Relaxed structures: NaCoO2

One point defect at a time was put into NaCoO2: O vacancy; Na vacancy; O interstitial. The perfect cell has 28 atoms. Its lattice was held, and the atoms relaxed.

A neutral O interstitial in NaCoO2 (R-3m), 28-atom cell, relaxed in PBEsol:
29
Lattice="-1.4449 -4.1712 5.1216 4.3348 0.8342 5.1216 -2.8899 3.337 5.1216" pbc="T T T"
O -0.046 -0.043 3.504
Na -1.423 -3.94 5.009
Na -1.354 0.777 5.037
Na -0.046 -1.645 5.162
Na 1.455 0.836 5.181
O 3.638 -0.379 6.301
O -2.46 1.421 6.712
O -0.03 -3.339 6.775
O -1.461 -0.868 6.805
O 1.293 -0.779 6.782
O 0.012 1.68 6.826
O 2.774 1.787 6.808
Co -1.488 -2.507 7.742
Co 1.4 -2.461 7.718
Co 2.711 0.114 7.7
Co -2.882 -0.022 7.754
Co -0.059 0.005 7.78
Co -1.419 2.499 7.766
Co 1.388 2.558 7.792
O 2.865 -1.562 8.604
O -2.925 -1.656 8.74
O -0.041 -1.679 8.716
O -1.49 0.806 8.748
O -0.045 3.415 8.713
O 1.352 0.883 8.788
Na -0.165 1.568 10.216
Na -1.477 -0.876 10.343
Na 1.394 -0.788 10.302
O -0.027 0.025 11.908
